MnCd6 (Cmcm)

MnCd6 was built from MnAl6 (Cmcm) by replacing Al by Cd.

Structure relaxed by r2SCAN in the program VASP. Relaxed separately: PBEsol (GPAW) and the machine-learned potential PET-OMat-S.

Computing times, on virtual CPUs of a shared AMD EPYC server
Method | k-points | One run
r2SCAN (VASP) | 6×6×4 | not given
PBEsol (GPAW) | 6×6×4 | 6.5 min on 8 CPUs
PET-OMat-S | n/a | under 1 s on 1 CPU
PBEsol+DMFT (w2dynamics) | 6×6×4 | not given
One run is the wall time to compute the 14-atom cell from scratch, at fixed geometry with those k-points, plus any analysis of its bands, orbitals and charges, which differs between methods. DMFT's k-points and times are for primitive cells, which can have fewer atoms, and one run covers its bands and all the iterations of its loop.

r2SCAN tends to overstate a metal's moments. The formation energy's elemental references include antiferromagnetic fcc Mn. The density of states is a broadened average over interpolated bands, and can be 20% or more from the value at the Fermi level itself. The spins were started parallel, and another order may lie lower.

Property | r2SCAN | PBEsol | PET-OMat-S
Formation energy (eV/atom) | 0.064 | 0.141 | 0.079
Spin moment per atom (μB) | 0.55 | 0.46 | n/a
Volume per atom (Å³) | 21.37 | 19.93 | 21.13
Bulk modulus (GPa) | n/a | n/a | 57
Density of states within 0.4 eV of E_F (states/eV per atom) | 0.42 | 0.52 | n/a

It has no band gap in r2SCAN, and the states at the Fermi level are mainly Mn d and Cd p. Dynamical mean-field theory (PBEsol+DMFT in w2dynamics; U = 6 eV and J = 0.76 eV on Mn d) describes the paramagnet at 600 K. Such results depend on U and J. The paramagnet is a metal whose carriers scatter strongly off the large moments of Mn, so no mass enhancement is given. It has unscreened d moments of up to 3.3 μB.

At 0 K, PET-OMat-S finds no imaginary vibration in a supercell of 56 atoms. In r2SCAN it is unstable against its elements.

The crystal is orthorhombic (Cmcm). Its primitive cell in POSCAR format:
MnCd6
1.0
4.1773 -3.6511 0
4.1773 3.6511 0
0 0 9.8095
Cd Mn
12 2
Direct
0.1827 0.1827 0
0.8173 0.8173 0
0.8173 0.8173 0.5
0.1827 0.1827 0.5
0.6515 0.3485 0.095
0.3485 0.6515 0.905
0.3485 0.6515 0.595
0.6515 0.3485 0.405
0.4905 0.872 0.25
0.5095 0.128 0.75
0.872 0.4905 0.75
0.128 0.5095 0.25
0.9794 0.0206 0.25
0.0206 0.9794 0.75